Relaxed structures: Ge

In pure Ge, one Ge atom in 24 (site 2 of 2) was replaced by Al or In. All runs used one cell of 24 atoms, in which the atoms and the lattice relaxed.

Al substituting for Ge (site 2 of 2) in Ge (P43212), 1 in 24, relaxed in PBE (GPAW):
24
Lattice="-6.0753 6.0585 0.0197 -6.0794 -6.0626 0.0117 6.0583 0.0069 6.9219" pbc="T T T"
Ge -5.29 4.075 0.036
Ge -5.501 -5.534 0.101
Ge -5.313 -1.983 0.128
Ge -2.245 -1.059 1.649
Ge -8.328 -1.06 1.668
Ge -2.475 2.473 1.741
Ge -2.494 -3.583 1.773
Ge -4.995 2.235 1.768
Al -5.001 -3.806 1.921
Ge -4.11 -0.767 3.384
Ge 1.951 -0.781 3.361
Ge -6.645 -0.551 3.495
Ge -0.58 -0.52 3.478
Ge -6.814 1.981 3.526
Ge -0.804 1.99 3.568
Ge 2.235 1.061 5.105
Ge -3.59 -2.487 5.173
Ge -3.885 1.055 5.17
Ge -3.653 3.588 5.227
Ge -1.058 -2.254 5.263
Ge -1.126 3.806 5.289
Ge 4.111 0.8 6.836
Ge 0.527 0.533 6.892
Ge -1.995 0.825 6.871

In substituting for Ge (site 2 of 2) in Ge (P43212), 1 in 24, relaxed in PBE (GPAW):
24
Lattice="-6.0701 6.0696 0.0151 -6.0768 -6.0764 0.0153 6.0552 0.0034 7.0556" pbc="T T T"
Ge -5.341 -1.96 0.085
Ge -11.579 0.476 0.068
Ge -8.318 -1.048 1.729
Ge -2.242 -1.023 1.693
Ge -2.36 -3.547 1.753
Ge -4.998 2.23 1.755
Ge -2.484 2.497 1.76
In -4.999 -3.807 2.097
Ge -4.081 -0.772 3.479
Ge 1.973 -0.792 3.46
Ge -6.621 -0.557 3.549
Ge -0.563 -0.553 3.523
Ge -6.772 1.979 3.574
Ge -1.01 1.923 3.728
Ge 2.238 1.046 5.225
Ge -3.576 -2.513 5.259
Ge -1.046 -2.272 5.322
Ge -3.871 1.061 5.275
Ge -3.656 3.605 5.341
Ge -1.125 3.844 5.372
Ge 0.515 0.543 6.995
Ge -2.005 0.808 7.01
Ge 4.1 0.816 6.989
Ge 0.779 4.051 7.046
